Relaxed structures: Cu2ZnO4

The crystal structure of Cu2ZnO4 was changed from I41/a to Fd-3m or I41/amd. The composition was held, and the atoms and the lattice relaxed within each structure's symmetry.

Cu2ZnO4 (I41/a), relaxed in LDA (SIESTA):
{"group": "I4_1/a", "origin": 2, "cell": {"a": 5.264, "c": 9.32}, "sites": [["Cu", "8c", 0, 0, 0], ["O", "16f", 0.1589, 0.4463, 0.8277], ["Zn", "4b", 0, 0.25, 0.625]]}

Cu2ZnO4 (Fd-3m), spin-polarized, relaxed in LDA (SIESTA) (doubtful):
{"group": "Fd-3m", "origin": 2, "cell": {"a": 8.204}, "sites": [["Cu", "16d", 0, 0, 0.5], ["O", "32e", 0.0113, 0.0113, 0.7387], ["Zn", "8a", 0.125, 0.125, 0.125]]}

Cu2ZnO4 (I41/amd), relaxed in r2SCAN (VASP):
{"group": "I4_1/amd", "origin": 2, "cell": {"a": 5.426, "c": 10.381}, "sites": [["Cu", "8c", 0, 0, 0], ["O", "16h", 0, 0.0218, 0.7498], ["Zn", "4b", 0, 0.25, 0.375]]}
